Mo2SiGe (P2/m)

Mo2SiGe was derived from Ti2SiGe (P2/m; itself made from TiSi by substitution) by replacing Ti by Mo.

The geometry is from PBEsol (our DFT code, 420 eV cutoff) under symmetry constraints. Values from the hybrid HSE06 (our DFT code) and the machine-learned potential PET-OMAD-S follow a separate relaxation.

Computing times, on virtual CPUs of a shared Intel Xeon server
Method | k-points | One run
PBEsol (our DFT code) | 13×10×7 | 78 s on 1 CPU
HSE06 (our DFT code) | 11×8×6 | 2.6 min on 2 CPUs
PET-OMAD-S | n/a | under 1 s on 1 CPU
PBEsol+DMFT (w2dynamics) | 14×10×8 | not given
One run is the wall time to compute the 4-atom cell from scratch, at fixed geometry with those k-points, plus any analysis of its bands, orbitals and charges, which differs between methods. DMFT's k-points and times are for primitive cells, which can have fewer atoms, and one run covers its bands and all the iterations of its loop.

A machine-learned potential finds that this structure, once disturbed, distorts and gains at least 222 meV per atom. The Fermi velocity is from interpolated bands, which at times puts it 10 to 20% too low. HSE06 tends to make a metal's bands too wide and its moments too large, so a GGA is often nearer to measurement. The density of states is a broadened average over interpolated bands, and can be 20% or more from the value at the Fermi level itself.

The crystal is monoclinic (P2/m). Its primitive cell in POSCAR format:
Mo2SiGe
1.0
2.8082 0 -0.2801
0 3.9271 0
-1.4083 0 5.4737
Si Mo Ge
1 2 1
Direct
0 0.5 0
0.4922 0 0.2405
0.5078 0 0.7595
0 0.5 0.5

Property | PBEsol | HSE06 | PET-OMAD-S
Formation energy (eV/atom) | 0.018 | 0.128 | 0.006
Volume per atom (Å³) | 14.70 | 14.68 | 14.66
Bulk modulus (GPa) | 197 | n/a | 186
Density of states at E_F (states/eV per atom) | 0.82 | 0.62 | n/a
Shear modulus (GPa) | 60 | n/a | 62
Debye temperature from elasticity (K) | 369 | n/a | 375
Highest phonon at Γ (cm⁻¹) | 377 | 388 | 385
Mean Fermi velocity (10⁵ m/s) | 5.3 | 6.3 | n/a

It has no band gap in PBEsol, and the states at the Fermi level are mainly Mo d. It has none in HSE06 either. r2SCAN in the program GPAW has no result, as its relaxation didn't settle in 14 steps. Dynamical mean-field theory (PBEsol+DMFT in w2dynamics; U = 3.2 eV and J = 0.53 eV on Mo d) describes the paramagnet at 600 K. Such results depend on U and J. The paramagnet is a Fermi liquid. It has a mass enhancement of 1.1 and no large unscreened d moment.

At 0 K, PBEsol finds it unstable, with imaginary vibration at the zone centre (down to 134i cm⁻¹).